Relaxed structures from a DFT study of interstitial B in CdS (F-43m)

They can include metastable forms and reference structures, such as a clean host or a free molecule. Learned potentials proposed many of the starting structures, and made any amorphous part.

A periodic cell (BCd27S27, charge +3), relaxed in r2SCAN:
55
Lattice="-8.8163 0 8.8163 0 8.8163 8.8163 -8.8163 8.8163 0" pbc="T T T"
Cd -11.745 8.813 2.936
Cd -3.104 6.031 3.119
Cd -5.644 8.61 3.116
Cd -8.817 11.801 3.337
S -4.369 4.338 4.386
S -7.361 7.356 4.364
S -10.324 10.229 4.469
Cd -3.106 8.607 5.666
Cd -5.836 0.011 5.845
Cd -8.69 3.06 5.781
Cd -5.792 5.936 5.801
Cd -8.818 8.795 5.914
Cd -11.764 11.719 5.946
Cd -5.912 11.72 5.912
Cd -8.807 14.639 5.949
S -7.246 4.493 7.251
S -10.299 7.311 7.348
S -4.35 7.346 7.378
S -13.243 10.245 7.381
S -7.335 10.239 7.352
S -10.28 13.183 7.363
Cd -5.769 3.072 8.697
Cd -8.698 5.96 8.691
Cd -11.699 8.844 8.792
Cd -5.909 8.78 8.829
Cd -8.795 11.729 8.81
Cd -3.334 11.765 8.793
Cd -11.731 14.634 8.836
Cd -5.917 14.631 8.815
Cd -8.767 17.288 8.823
B -9.217 2.573 9.223
S -10.028 4.019 10.023
S -16.561 10.612 10.005
S -13.197 7.307 10.219
S -7.351 7.3 10.304
S -4.462 10.22 10.331
S -10.26 10.258 10.276
S -13.217 13.199 10.31
S -7.341 13.185 10.292
S -10.308 16.105 10.327
Cd -8.784 8.835 11.713
Cd -11.68 11.765 11.694
Cd -8.815 14.632 11.747
Cd -14.64 14.724 11.743
Cd -5.928 11.718 11.773
S -10.208 7.306 13.222
S -13.191 10.329 13.21
S -10.293 13.199 13.232
S -13.207 16.177 13.208
S -7.366 10.244 13.25
S -16.074 13.287 13.281
Cd -11.737 14.731 14.636
S -13.264 13.281 16.072
S -16.089 16.117 16.112
S -9.992 10.592 16.578

A periodic cell (BCd27S27, charge +1), relaxed in r2SCAN:
55
Lattice="-8.8163 0 8.8163 0 8.8163 8.8163 -8.8163 8.8163 0" pbc="T T T"
Cd -5.777 3.072 2.741
S -4.321 4.494 4.272
S -7.389 7.359 4.264
S -10.27 10.249 4.263
Cd -2.792 3.071 5.725
Cd -5.774 6.013 5.72
Cd -8.817 8.826 5.806
Cd -5.9 0.216 5.853
Cd -8.617 2.883 5.884
S -7.244 4.537 7.201
S -13.072 10.399 7.192
S -10.29 7.34 7.255
S -4.316 7.363 7.335
S -7.372 10.269 7.319
S -10.266 13.352 7.343
B -8.548 0.217 8.508
Cd -5.925 2.886 8.573
Cd -8.745 5.945 8.699
Cd -11.693 8.9 8.7
Cd -11.616 2.886 8.773
Cd -3.247 5.602 8.823
Cd -14.747 6.035 8.755
Cd -5.86 8.831 8.761
Cd -8.812 11.803 8.76
Cd -9.768 16.608 9.73
S -16.324 10.112 9.786
S -10.213 4.449 10.168
S -7.299 7.343 10.242
S -13.18 7.425 10.166
S -4.316 10.249 10.222
S -10.281 10.343 10.234
S -7.396 13.35 10.219
S -13.486 12.951 10.334
S -11.158 15.325 11.102
Cd -8.817 2.886 11.567
Cd -11.676 5.973 11.629
Cd -14.761 8.832 11.563
Cd -8.744 8.901 11.64
Cd -5.969 5.81 11.768
Cd -11.824 11.67 11.777
Cd -3.24 8.788 12.003
Cd -8.884 14.412 12.014
S -7.238 10.398 13.028
S -10.21 7.428 13.132
S -13.284 10.155 13.238
S -16.284 13.158 13.234
S -10.382 12.947 13.448
S -13.48 16.054 13.434
Cd -8.801 6.033 14.692
Cd -11.609 8.835 14.712
Cd -14.708 11.744 14.661
Cd -11.823 14.623 14.742
S -13.284 13.156 16.244
S -16.29 16.616 16.247
S -9.83 10.111 16.287

A periodic cell (BCd27S27, charge -1), relaxed in r2SCAN:
55
Lattice="-8.8163 0 8.8163 0 8.8163 8.8163 -8.8163 8.8163 0" pbc="T T T"
Cd -5.882 5.889 0.007
Cd -8.809 5.89 2.934
Cd -3.086 5.971 2.98
Cd -0.345 3.158 3.278
S -7.318 7.395 4.321
S -4.409 4.327 4.407
S -10.337 10.127 4.452
Cd -5.833 5.977 5.728
Cd -8.793 8.684 5.918
Cd -11.759 11.694 5.873
Cd -5.875 11.68 5.921
Cd -8.858 14.78 6.024
S -7.271 4.436 7.105
S -4.373 7.316 7.319
S -13.182 10.129 7.298
S -10.29 13.138 7.344
S -10.245 7.183 7.391
S -7.353 10.184 7.384
Cd -5.531 3.17 8.47
Cd -8.787 5.588 8.845
Cd -11.717 8.686 8.841
Cd -5.898 8.68 8.836
Cd -8.804 11.707 8.829
Cd -2.976 11.679 8.819
Cd -11.608 14.783 8.777
Cd -17.459 9.081 8.988
S -12.986 13.243 10.216
S -7.361 3.264 10.27
S -7.351 7.158 10.284
S -13.309 7.391 10.314
S -10.25 10.185 10.281
S -4.443 10.184 10.292
B -16.157 10.316 10.288
S -7.345 13.187 10.287
S -10.2 16.204 10.259
S -10.525 4.432 10.36
Cd -14.849 9.097 11.593
Cd -8.799 8.682 11.737
Cd -5.892 11.704 11.741
Cd -14.747 14.383 11.71
Cd -11.805 17.491 11.727
Cd -11.71 11.684 11.759
S -7.34 10.185 13.19
S -13.213 10.277 13.234
S -10.254 13.188 13.204
S -13.283 15.99 13.169
S -10.316 7.313 13.259
S -16.24 13.235 13.465
Cd -14.722 17.494 14.647
Cd -11.747 8.871 14.701
Cd -8.813 11.68 14.659
Cd -11.763 14.624 14.688
S -10.279 10.274 16.171
S -13.247 13.186 16.193
S -16.19 16.201 16.247

A periodic cell (BCd27S27, atomic moments summing to 0.6 μB), relaxed in r2SCAN:
55
Lattice="-8.8163 0 8.8163 0 8.8163 8.8163 -8.8163 8.8163 0" pbc="T T T"
Cd -2.639 0.244 2.627
Cd -2.947 5.78 2.93
Cd -5.883 8.737 2.938
S -4.41 4.298 4.409
S -7.348 7.256 4.405
S -10.152 10.321 4.389
S -12.861 8.577 4.773
Cd -5.889 5.78 5.87
Cd -8.863 8.7 5.87
Cd -2.954 8.737 5.863
Cd -5.922 11.64 5.879
Cd -11.752 11.66 5.883
Cd -8.842 14.594 5.851
Cd -6.191 0.242 6.176
S -10.353 7.213 7.283
S -4.415 7.251 7.33
S -7.377 10.155 7.34
S -7.38 4.349 7.356
S -10.279 13.127 7.354
S -13.247 10.321 7.484
Cd -8.842 5.879 8.797
Cd -11.765 8.701 8.775
Cd -5.914 8.691 8.804
Cd -8.82 11.642 8.813
Cd -11.782 14.594 8.79
Cd -5.864 14.584 8.845
Cd -8.813 17.543 8.82
Cd -14.738 11.789 8.905
S -4.435 10.245 10.187
S -10.279 4.346 10.257
S -7.321 7.222 10.314
S -13.23 7.256 10.288
S -16.169 10.201 10.282
S -10.295 10.158 10.258
S -7.351 13.105 10.285
S -13.211 13.169 10.317
S -10.265 16.037 10.266
Cd -8.83 8.693 11.719
Cd -11.758 11.641 11.714
Cd -17.546 11.789 11.716
Cd -5.871 11.645 11.763
Cd -8.79 14.585 11.77
Cd -14.582 14.682 11.87
S -10.303 7.252 13.219
S -13.233 10.201 13.218
S -7.449 10.247 13.199
S -10.282 13.098 13.176
S -16.132 13.168 13.24
B -13.203 15.754 13.25
Cd -11.85 14.498 14.604
Cd -8.868 11.719 14.715
S -10.285 10.18 16.164
S -13.275 13.095 16.171
S -16.183 16.037 16.185
Cd -11.735 11.717 17.584

A periodic cell (BCd27S27, charge +2, atomic moments summing to 0.6 μB), relaxed in r2SCAN:
55
Lattice="-8.8163 0 8.8163 0 8.8163 8.8163 -8.8163 8.8163 0" pbc="T T T"
Cd -5.8 3.039 2.777
S -4.343 4.47 4.294
S -7.389 7.348 4.285
S -10.277 10.243 4.286
Cd -2.827 3.04 5.748
Cd -5.799 5.978 5.748
Cd -5.865 0.19 5.821
Cd -8.653 2.923 5.846
Cd -8.816 8.821 5.818
Cd -5.908 11.732 5.861
S -7.277 4.499 7.231
S -13.11 10.368 7.226
S -10.289 7.343 7.261
S -4.338 7.351 7.34
S -7.375 10.261 7.322
S -10.272 13.322 7.343
B -8.398 0.387 8.356
Cd -5.89 2.924 8.603
Cd -8.753 5.955 8.708
Cd -11.68 8.891 8.71
Cd -11.688 2.942 8.832
Cd -3.243 5.595 8.795
Cd -14.7 5.977 8.807
Cd -5.873 8.826 8.762
Cd -8.812 11.784 8.76
Cd -9.646 16.712 9.61
S -16.348 10.098 9.803
S -10.225 4.462 10.176
S -7.305 7.344 10.243
S -13.172 7.419 10.175
S -4.339 10.242 10.23
S -10.28 10.336 10.238
S -7.391 13.32 10.223
S -13.455 12.988 10.354
S -11.016 15.425 10.969
Cd -8.879 2.945 11.639
Cd -14.716 8.781 11.621
Cd -8.754 8.889 11.634
Cd -11.702 5.953 11.654
Cd -5.98 5.828 11.763
Cd -11.816 11.656 11.766
Cd -3.22 8.798 11.984
Cd -8.846 14.404 12.009
S -10.222 7.421 13.127
S -7.271 10.366 13.069
S -13.288 10.177 13.239
S -16.262 13.165 13.237
S -10.404 12.986 13.413
S -13.442 16.052 13.396
Cd -8.859 5.972 14.647
Cd -11.673 8.781 14.666
Cd -11.815 14.643 14.752
S -13.285 13.163 16.22
S -9.852 10.092 16.308
S -16.315 16.603 16.268

A periodic cell (BCd27S27, charge +1), relaxed in r2SCAN:
55
Lattice="-8.8163 0 8.8163 0 8.8163 8.8163 -8.8163 8.8163 0" pbc="T T T"
Cd -2.836 2.752 0.181
Cd -6.086 8.59 2.597
Cd -8.591 5.945 2.787
Cd -2.945 5.886 2.986
S -4.399 4.369 4.381
S -7.232 7.395 4.419
S -10.271 10.273 4.373
Cd -8.684 2.999 5.828
Cd -9 8.634 5.8
Cd -14.618 8.807 5.818
Cd -5.787 5.87 5.872
Cd -0.103 5.97 5.884
Cd -6.621 11.542 5.879
Cd -11.73 11.752 5.856
Cd -2.898 8.93 6.039
S -10.408 7.188 7.292
S -13.204 10.284 7.318
S -10.283 13.215 7.347
S -7.27 4.446 7.356
S -4.387 7.387 7.353
S -7.654 9.993 7.462
S -4.941 12.495 7.71
Cd -11.715 8.821 8.726
Cd -8.817 5.888 8.767
Cd -2.897 5.922 8.815
Cd -17.518 8.847 8.768
Cd -14.585 11.818 8.782
Cd -5.91 8.767 8.864
Cd -8.913 11.727 8.889
S -13.172 7.299 10.21
S -7.264 13.148 10.194
S -10.167 16.189 10.224
S -10.326 4.449 10.264
S -7.39 7.288 10.327
S -10.386 10.243 10.343
S -16.112 10.392 10.27
S -13.177 13.266 10.301
S -4.397 10.139 10.357
Cd -8.88 2.978 11.714
Cd -5.862 11.702 11.736
Cd -8.833 8.82 11.757
Cd -11.601 11.955 11.764
Cd -14.654 14.72 11.784
Cd -11.686 17.536 11.764
S -9.936 13.298 13.063
S -7.315 10.231 13.207
S -16.285 13.295 13.194
S -13.151 16.121 13.234
S -10.399 7.453 13.257
S -12.949 11.08 13.858
Cd -11.723 14.455 14.569
B -12.784 12.563 14.983
S -16.103 16.142 16.11
S -10.136 10.372 16.195
Cd -14.658 14.68 17.551

A periodic cell (BCd27S27, charge +1), relaxed in r2SCAN:
55
Lattice="-8.8163 0 8.8163 0 8.8163 8.8163 -8.8163 8.8163 0" pbc="T T T"
Cd -5.85 2.994 2.87
Cd -8.783 5.919 2.892
Cd -0.016 2.953 2.965
S -4.345 4.42 4.31
S -7.326 7.363 4.367
S -10.299 10.276 4.394
Cd -5.797 5.894 5.748
Cd -2.912 3 5.824
Cd -8.77 8.854 5.821
B -7.038 4.588 6.991
S -10.294 7.384 7.276
S -4.41 7.352 7.287
S -13.235 10.335 7.282
S -7.341 10.311 7.31
S -10.28 13.251 7.313
S -8.049 3.779 8.033
Cd -2.934 5.919 8.75
Cd -5.858 8.849 8.735
Cd -11.742 8.891 8.748
Cd -14.685 5.916 8.792
Cd -0.02 8.791 8.81
Cd -8.805 11.797 8.769
Cd -2.986 11.768 8.799
Cd -9.12 6.166 9.084
Cd -14.494 11.503 9.085
S -13.193 7.396 10.218
S -7.339 13.249 10.245
S -10.365 4.394 10.34
S -7.311 7.382 10.261
S -10.275 10.323 10.25
S -4.422 10.272 10.258
S -13.229 13.282 10.261
S -10.31 16.154 10.275
S -16.203 10.197 10.366
Cd -11.766 5.972 11.746
Cd -2.944 8.837 11.726
Cd -8.776 8.89 11.716
Cd -11.737 11.818 11.711
Cd -5.897 5.899 11.765
Cd -14.634 8.799 11.773
S -10.242 7.399 13.173
S -13.2 10.337 13.181
S -7.305 10.336 13.204
S -16.174 13.241 13.208
S -10.283 13.283 13.201
S -13.239 16.19 13.2
Cd -9.096 11.515 14.472
Cd -11.799 8.795 14.617
Cd -8.823 5.918 14.665
Cd -5.894 8.821 14.68
Cd -14.69 11.784 14.659
Cd -11.802 14.718 14.671
S -13.229 13.238 16.142
S -16.168 16.181 16.145
S -10.382 10.199 16.172

A periodic cell (BCd27S27, atomic moments summing to 0.6 μB), relaxed in r2SCAN:
55
Lattice="-8.8163 0 8.8163 0 8.8163 8.8163 -8.8163 8.8163 0" pbc="T T T"
Cd -2.656 0.3 2.69
Cd -0.055 2.97 2.936
Cd -3.005 5.89 2.97
Cd -5.945 8.832 2.976
S -4.472 4.416 4.44
S -7.407 7.341 4.441
S -10.303 10.366 4.495
Cd -5.929 5.897 5.918
Cd -8.868 8.816 5.906
Cd -2.995 8.827 5.906
Cd -5.957 11.733 5.896
Cd -8.742 2.849 5.958
Cd -3.055 2.957 5.952
Cd -0.131 5.88 5.967
Cd -11.527 5.657 6.124
S -7.37 4.41 7.402
S -4.447 7.343 7.387
S -13.342 10.263 7.364
S -7.411 10.281 7.399
S -10.411 13.219 7.434
S -10.308 7.384 7.453
Cd -8.774 0.068 8.76
Cd -5.936 8.798 8.833
Cd -3.022 11.777 8.813
Cd -8.845 5.865 8.869
Cd -11.867 8.855 8.855
Cd -14.694 11.787 8.879
Cd -8.9 11.76 8.853
Cd -11.853 14.711 8.935
Cd -5.967 14.72 8.862
S -10.183 16.179 10.181
S -10.369 4.404 10.299
S -13.3 7.344 10.325
S -7.445 7.384 10.305
S -16.201 10.31 10.32
S -10.393 10.309 10.325
S -4.477 10.3 10.296
S -7.401 13.204 10.315
S -13.362 13.283 10.398
Cd -8.911 8.861 11.787
Cd -11.842 11.822 11.799
Cd -5.947 11.767 11.81
Cd -8.871 14.688 11.787
Cd -6.134 5.938 11.917
S -12.089 15.737 12.747
S -7.359 10.235 13.247
S -10.353 7.343 13.256
S -13.282 10.287 13.258
S -10.188 13.073 13.28
S -16.323 13.17 13.331
B -13.677 16.085 13.302
Cd -14.705 17.507 14.658
S -10.352 10.296 16.194
S -13.315 13.238 16.176
S -16.23 16.142 16.185

A periodic cell (BCd27S27, charge -1), relaxed in r2SCAN:
55
Lattice="-8.8163 0 8.8163 0 8.8163 8.8163 -8.8163 8.8163 0" pbc="T T T"
Cd -2.692 0.191 2.666
Cd -2.96 5.758 2.929
Cd -5.885 8.727 2.934
S -10.088 10.355 4.345
S -4.405 4.262 4.413
S -7.353 7.24 4.399
S -12.803 8.775 4.832
Cd -8.823 14.572 5.839
Cd -5.893 5.756 5.856
Cd -8.899 8.693 5.856
Cd -2.958 8.727 5.86
Cd -11.753 11.589 5.883
Cd -5.923 11.668 5.868
Cd -6.152 0.197 6.131
S -10.352 7.192 7.285
S -4.417 7.229 7.319
S -7.392 10.164 7.311
S -10.294 13.116 7.336
S -7.377 4.33 7.354
S -13.291 10.359 7.551
Cd -11.78 8.694 8.737
Cd -8.86 5.861 8.778
Cd -5.943 8.682 8.773
Cd -8.819 11.654 8.813
Cd -2.912 11.687 8.779
Cd -11.793 14.571 8.804
Cd -5.854 14.551 8.833
Cd -8.808 17.519 8.827
Cd -14.741 11.832 8.966
S -10.322 10.166 10.241
S -4.444 10.207 10.152
S -10.282 4.328 10.26
S -13.234 7.241 10.284
S -7.372 7.229 10.264
S -16.172 10.183 10.279
S -7.329 13.078 10.307
S -10.267 16.02 10.276
S -13.239 13.229 10.374
Cd -8.859 8.687 11.693
Cd -11.767 11.668 11.711
Cd -17.488 11.827 11.713
Cd -5.849 11.57 11.782
Cd -8.805 14.549 11.781
Cd -14.534 14.938 11.914
S -10.311 7.23 13.218
S -13.235 10.192 13.216
S -7.479 10.212 13.191
S -10.266 13.06 13.201
S -16.074 13.227 13.207
B -13.138 15.895 13.317
Cd -11.908 14.538 14.549
Cd -8.858 11.69 14.722
S -10.279 10.147 16.172
S -13.253 13.058 16.19
S -16.172 16.021 16.185

A periodic cell (BCd64S64, charge +3), relaxed in r2SCAN:
129
Lattice="-11.755 0 11.755 0 11.755 11.755 -11.755 11.755 0" pbc="T T T"
Cd -2.942 0.01 2.945
Cd -8.81 5.887 2.953
Cd -3.227 6.174 3.23
Cd -8.522 11.479 3.223
Cd -11.724 14.752 3.324
S -4.406 4.359 4.409
S -7.316 7.376 4.383
S -10.331 10.294 4.405
S -13.256 13.201 4.464
Cd -8.816 2.951 5.866
Cd -11.749 5.892 5.855
Cd -5.872 5.893 5.875
Cd -8.8 8.826 5.87
Cd -17.63 11.753 5.877
Cd -11.761 11.752 5.948
Cd -8.805 14.706 5.942
Cd -14.707 14.689 5.958
Cd -11.746 17.653 5.95
S -7.318 4.405 7.318
S -10.293 7.383 7.313
S -4.38 7.377 7.319
S -7.317 10.313 7.319
S -13.245 10.278 7.356
S -16.183 13.21 7.367
S -10.281 13.231 7.359
S -13.22 16.17 7.363
Cd -3.223 11.478 8.526
Cd -11.609 3.101 8.702
Cd -8.695 6.009 8.695
Cd -8.774 0.03 8.776
Cd -5.866 2.954 8.819
Cd -14.674 5.93 8.766
Cd -2.951 5.891 8.815
Cd -17.626 8.83 8.799
Cd -11.748 8.842 8.806
Cd -5.869 8.827 8.803
Cd -8.81 11.743 8.809
Cd -14.697 11.758 8.824
Cd -11.754 14.697 8.835
Cd -5.942 14.705 8.804
Cd -8.819 17.634 8.822
Cd -11.747 20.52 8.814
S -10.169 4.536 10.17
S -13.224 7.357 10.271
S -7.313 7.383 10.294
S -16.171 10.285 10.281
S -10.28 10.285 10.28
S -4.402 10.293 10.335
S -19.103 13.232 10.285
S -13.226 13.223 10.28
S -7.358 13.229 10.281
S -16.165 16.173 10.285
S -10.279 16.17 10.282
S -13.219 19.097 10.288
Cd -8.701 3.103 11.609
Cd -11.61 6.003 11.608
Cd -8.809 8.84 11.748
Cd -14.655 8.871 11.726
Cd -17.583 11.801 11.73
Cd -11.735 11.78 11.736
Cd -14.668 14.719 11.737
Cd -3.326 14.745 11.72
Cd -5.945 17.649 11.748
Cd -11.718 23.158 11.722
Cd -5.855 5.895 11.752
Cd -5.951 11.749 11.764
Cd -8.833 14.695 11.756
Cd -11.752 17.62 11.757
Cd -14.699 20.512 11.769
Cd -8.81 20.517 11.751
B -12.138 2.585 12.137
S -12.93 4.041 12.927
S -22.432 13.555 12.922
S -16.15 7.357 13.16
S -10.275 7.356 13.226
S -19.09 10.299 13.163
S -13.207 10.307 13.208
S -7.359 10.275 13.247
S -16.141 13.245 13.209
S -10.278 13.222 13.228
S -19.094 16.18 13.227
S -13.225 16.173 13.23
S -7.358 16.167 13.222
S -16.176 19.101 13.249
S -10.283 19.095 13.224
S -4.463 13.198 13.257
S -13.253 22.003 13.259
Cd -8.769 5.931 14.675
Cd -17.606 8.843 14.654
Cd -11.727 8.872 14.657
Cd -14.669 11.783 14.669
Cd -8.825 11.756 14.699
Cd -17.581 14.727 14.655
Cd -11.734 14.716 14.672
Cd -5.954 14.687 14.71
Cd -14.696 17.631 14.696
Cd -11.764 20.51 14.704
Cd -17.627 20.587 14.71
S -16.142 10.308 16.144
S -13.208 13.243 16.143
S -13.159 7.359 16.155
S -10.281 10.284 16.173
S -7.365 13.208 16.184
S -19.09 13.294 16.153
S -16.169 16.174 16.17
S -10.281 16.171 16.167
S -21.951 16.259 16.232
S -19.09 19.121 16.17
S -13.246 19.098 16.177
S -16.157 22.06 16.158
Cd -14.653 8.845 17.609
Cd -8.798 8.832 17.629
Cd -17.608 11.799 17.608
Cd -11.729 11.8 17.586
Cd -14.654 14.726 17.581
Cd -17.624 17.658 17.624
Cd -14.708 20.587 17.625
S -13.161 10.3 19.095
S -10.282 13.23 19.105
S -16.151 13.293 19.09
S -19.093 16.199 19.094
S -13.225 16.178 19.093
S -22.01 19.119 19.102
S -16.168 19.121 19.089
S -19.093 22.045 19.095
S -16.23 16.257 21.949
S -19.097 19.117 22.012
S -21.959 21.992 21.965
S -12.921 13.551 22.432

A periodic cell (BCd64S64, charge +1), relaxed in r2SCAN:
129
Lattice="-11.755 0 11.755 0 11.755 11.755 -11.755 11.755 0" pbc="T T T"
Cd -5.85 2.977 2.915
Cd -8.771 5.895 2.926
Cd -11.752 14.683 2.949
Cd -8.818 11.746 2.951
S -4.327 4.426 4.324
S -7.306 7.378 4.365
S -10.28 10.263 4.415
S -13.229 13.215 4.412
Cd -2.918 2.979 5.848
Cd -5.774 5.916 5.763
Cd -8.764 8.822 5.854
Cd -11.73 11.767 5.861
B -7.033 4.622 7.019
S -10.284 7.36 7.314
S -4.372 7.371 7.303
S -13.222 10.299 7.316
S -7.332 10.296 7.331
S -16.157 13.241 7.312
S -10.273 13.236 7.332
S -13.211 16.173 7.332
S -8.025 3.763 8.032
Cd -14.69 5.89 8.813
Cd -2.93 5.893 8.77
Cd -17.622 8.819 8.815
Cd -5.855 8.819 8.761
Cd -11.756 8.864 8.788
Cd -2.953 11.744 8.816
Cd -14.662 11.769 8.788
Cd -8.799 11.776 8.797
Cd -11.735 14.709 8.799
Cd -11.761 20.544 8.82
Cd -9.141 6.132 9.14
Cd -17.407 14.386 9.127
S -13.197 7.364 10.256
S -7.316 7.36 10.284
S -16.149 10.314 10.255
S -10.266 10.298 10.266
S -4.417 10.262 10.277
S -13.218 13.246 10.266
S -7.333 13.236 10.271
S -16.156 16.192 10.281
S -10.273 16.172 10.272
S -13.239 19.082 10.284
S -10.387 4.371 10.388
S -19.138 13.111 10.391
Cd -17.614 5.888 11.739
Cd -14.664 8.852 11.712
Cd -11.733 11.784 11.734
Cd -5.864 11.765 11.727
Cd -8.799 14.71 11.735
Cd -11.741 17.636 11.737
Cd -11.825 5.917 11.826
Cd -2.942 8.808 11.751
Cd -8.789 8.864 11.757
Cd -17.601 11.674 11.834
Cd -20.583 14.678 11.803
Cd -14.661 14.717 11.754
Cd -2.95 14.681 11.751
Cd -17.642 17.627 11.778
Cd -8.822 20.545 11.758
Cd -11.765 23.487 11.762
S -13.231 4.379 13.23
S -16.132 7.375 13.179
S -10.256 7.364 13.199
S -19.122 10.253 13.243
S -13.198 10.31 13.2
S -7.317 10.299 13.222
S -22.054 13.195 13.236
S -16.149 13.245 13.2
S -10.265 13.246 13.218
S -4.414 13.213 13.225
S -19.104 16.159 13.224
S -13.219 16.185 13.221
S -7.332 16.173 13.209
S -16.168 19.096 13.222
S -10.288 19.081 13.235
S -13.235 22.02 13.232
Cd -14.646 5.935 14.645
Cd -8.814 5.89 14.692
Cd -17.582 8.834 14.67
Cd -11.713 8.852 14.667
Cd -14.664 11.79 14.666
Cd -8.788 11.768 14.662
Cd -2.94 11.753 14.692
Cd -17.62 14.694 14.691
Cd -11.751 14.717 14.662
Cd -14.697 17.641 14.697
Cd -17.625 20.57 14.697
Cd -11.752 20.565 14.693
S -13.18 7.374 16.133
S -16.133 10.316 16.134
S -19.094 13.226 16.15
S -22.032 16.165 16.149
S -10.253 10.314 16.151
S -13.197 13.245 16.151
S -7.312 13.241 16.158
S -16.157 16.164 16.158
S -10.278 16.192 16.156
S -19.098 19.108 16.159
S -13.222 19.097 16.166
S -16.169 22.046 16.167
Cd -9.123 14.389 17.411
Cd -11.741 5.888 17.614
Cd -14.674 8.828 17.583
Cd -8.814 8.819 17.625
Cd -11.833 11.672 17.602
Cd -17.614 11.766 17.613
Cd -20.555 14.707 17.619
Cd -14.69 14.694 17.621
Cd -17.624 17.641 17.625
Cd -11.779 17.626 17.639
Cd -14.698 20.571 17.621
Cd -17.641 23.493 17.641
S -13.246 10.251 19.12
S -10.388 13.11 19.137
S -16.15 13.226 19.093
S -19.09 16.172 19.09
S -13.222 16.158 19.103
S -22.033 19.107 19.093
S -16.157 19.107 19.097
S -19.101 22.04 19.103
Cd -17.619 14.707 20.554
Cd -11.802 14.677 20.582
Cd -20.556 17.643 20.556
Cd -20.585 23.453 20.586
S -16.148 16.165 22.031
S -19.093 19.107 22.032
S -13.238 13.195 22.051
S -22.056 22.007 22.054

A periodic cell (BCd64S64, atomic moments summing to 0.6 μB), relaxed in r2SCAN:
129
Lattice="-11.755 0 11.755 0 11.755 11.755 -11.755 11.755 0" pbc="T T T"
Cd -8.793 8.805 0.021
Cd -11.771 11.767 0.032
Cd -5.857 3.015 2.873
Cd -8.827 5.882 2.946
Cd -11.744 8.818 2.95
Cd -5.883 8.822 2.941
Cd -14.66 11.767 2.921
S -4.395 4.443 4.385
S -7.35 7.346 4.411
S -10.283 10.296 4.411
S -13.212 13.241 4.4
Cd -5.57 0.355 5.582
Cd -2.812 3.087 5.838
Cd -8.807 2.93 5.886
Cd -11.747 5.883 5.866
Cd -5.881 5.878 5.88
Cd -14.673 8.806 5.9
Cd -8.816 8.825 5.877
Cd -2.947 8.824 5.879
Cd -11.753 11.77 5.88
S -10.283 7.347 7.344
S -4.413 7.349 7.348
S -13.222 10.296 7.344
S -7.347 10.292 7.346
S -10.284 13.233 7.347
S -15.999 13.39 7.329
S -7.343 4.394 7.35
S -13.161 16.24 7.376
S -18.74 11.564 7.706
Cd -11.821 3.015 8.835
Cd -14.686 5.877 8.835
Cd -8.813 5.878 8.812
Cd -2.941 5.899 8.831
Cd -11.753 8.822 8.81
Cd -5.878 8.828 8.815
Cd -14.738 11.735 8.808
Cd -8.818 11.763 8.815
Cd -17.624 14.691 8.825
Cd -11.769 14.681 8.825
Cd -8.847 17.623 8.818
Cd -9.11 0.354 9.122
S -16.225 10.244 10.225
S -10.308 4.444 10.298
S -7.345 7.349 10.28
S -13.236 7.374 10.285
S -10.286 10.29 10.281
S -4.408 10.296 10.285
S -13.248 13.207 10.274
S -7.345 13.231 10.283
S -10.301 16.146 10.294
S -16.156 16.175 10.293
S -13.217 19.119 10.296
S -19.12 13.39 10.449
Cd -8.815 8.824 11.746
Cd -14.725 8.863 11.725
Cd -17.642 11.736 11.712
Cd -11.771 11.758 11.744
Cd -14.684 2.95 11.763
Cd -17.612 5.876 11.763
Cd -11.772 5.927 11.763
Cd -5.863 5.899 11.752
Cd -2.941 8.829 11.752
Cd -5.875 11.77 11.752
Cd -14.697 14.688 11.752
Cd -8.825 14.687 11.756
Cd -11.758 17.631 11.755
Cd -8.857 3.087 11.881
S -13.224 4.43 13.224
S -16.164 7.373 13.213
S -10.291 7.375 13.226
S -19.105 10.296 13.228
S -13.234 10.289 13.215
S -7.341 10.293 13.214
S -22.048 13.241 13.237
S -16.175 13.208 13.201
S -10.296 13.214 13.22
S -4.397 13.228 13.226
S -13.228 16.158 13.221
S -7.37 16.188 13.202
S -16.152 19.119 13.23
S -10.293 19.102 13.226
S -13.217 22.031 13.231
S -19.073 16.241 13.287
Cd -11.755 2.967 14.694
Cd -14.685 5.926 14.677
Cd -8.835 5.929 14.721
Cd -5.9 8.813 14.687
Cd -11.747 8.857 14.702
Cd -8.841 11.728 14.685
Cd -20.57 11.77 14.696
Cd -14.705 11.758 14.678
Cd -17.625 14.682 14.679
Cd -11.759 14.691 14.689
Cd -14.694 17.631 14.69
S -7.363 13.3 16.059
S -16.155 16.147 16.148
S -16.133 22.033 16.146
S -13.222 7.375 16.158
S -16.168 10.29 16.163
S -10.255 10.263 16.194
S -19.102 13.234 16.165
S -13.229 13.214 16.153
S -22.04 16.173 16.163
S -10.285 16.151 16.164
S -19.097 19.107 16.161
S -13.223 19.103 16.155
Cd -11.727 5.929 17.614
Cd -11.763 11.729 17.607
Cd -17.633 11.763 17.631
Cd -20.568 14.709 17.636
Cd -14.693 14.688 17.623
Cd -17.632 17.625 17.602
Cd -20.47 20.607 17.734
S -13.234 10.293 19.107
S -16.166 13.231 19.103
S -10.389 13.301 19.085
S -19.103 16.178 19.101
S -13.247 16.189 19.078
S -16.123 19.046 19.073
S -22.042 19.106 19.106
B -19.085 21.678 19.12
Cd -11.761 8.813 20.548
Cd -17.715 20.436 20.491
Cd -14.696 11.771 20.573
Cd -17.638 14.709 20.565
S -16.156 16.154 22.047
S -13.221 13.228 22.051
S -19.131 19.044 22.082
S -22.056 22.032 22.069
